Relaxed structures: Pb2SeTe

One point defect at a time was put into Pb2SeTe: Se vacancy; Te-on-Se antisite; Te interstitial. The perfect cell has 28 atoms. Its lattice was held, and the atoms relaxed.

A neutral Se vacancy in Pb2SeTe (R-3m), 28-atom cell, relaxed in PBEsol (Quantum ESPRESSO):
{"group": "R-3", "cell": {"a": 11.722, "c": 21.686}, "sites": [["Pb", "6c", 0, 0, 0.256], ["Pb", "18f", 0.0419, 0.8109, 0.9233], ["Pb", "18f", 0.0496, 0.8106, 0.4108], ["Se", "18f", 0.0506, 0.8097, 0.6665], ["Te", "3b", 0, 0, 0.5], ["Te", "18f", 0.0413, 0.8034, 0.1684]]}

A neutral Te-on-Se antisite in Pb2SeTe (R-3m), 28-atom cell, relaxed in PBEsol (Quantum ESPRESSO):
{"group": "R-3", "cell": {"a": 11.722, "c": 21.686}, "sites": [["Pb", "6c", 0, 0, 0.2554], ["Pb", "18f", 0.0462, 0.8089, 0.4114], ["Pb", "18f", 0.052, 0.8035, 0.9206], ["Se", "18f", 0.0451, 0.8086, 0.6666], ["Te", "3a", 0, 0, 0], ["Te", "3b", 0, 0, 0.5], ["Te", "18f", 0.0524, 0.8152, 0.1649]]}

A neutral Te interstitial in Pb2SeTe (R-3m), 28-atom cell, relaxed in PBEsol (Quantum ESPRESSO):
29
Lattice="-2.2153 6.395 -7.2288 6.6458 -1.279 -7.2288 -4.4306 -5.116 -7.2288" pbc="T T T"
Pb 1.998 -3.356 -16.122
Pb -0.046 0.02 -16.084
Se -2.147 1.359 -14.438
Se -0.096 -2.499 -14.256
Se 2.185 1.114 -14.315
Te 3.86 4.671 -13.636
Pb -4.428 2.718 -12.818
Pb -2.274 -1.129 -12.731
Pb -0.019 2.506 -12.713
Pb 2.201 -1.301 -12.561
Pb 4.576 1.964 -12.59
Pb -0.344 -4.851 -12.514
Te -4.492 0.212 -10.955
Te 2.405 3.691 -10.894
Te -2.432 -3.515 -10.791
Te 2.071 -3.88 -10.746
Te -0.027 0.035 -10.747
Te -2.201 3.849 -10.741
Te 4.476 -0.251 -10.463
Pb 0.234 4.684 -8.991
Pb -2.291 1.232 -8.924
Pb 2.229 1.168 -8.856
Pb -0.076 -2.534 -8.85
Pb 4.333 -2.805 -8.748
Se -3.422 -4.513 -8.163
Se 0.073 2.452 -7.185
Se 2.113 -1.298 -7.121
Se -2.259 -1.095 -7.111
Pb 0.015 -0.082 -5.436
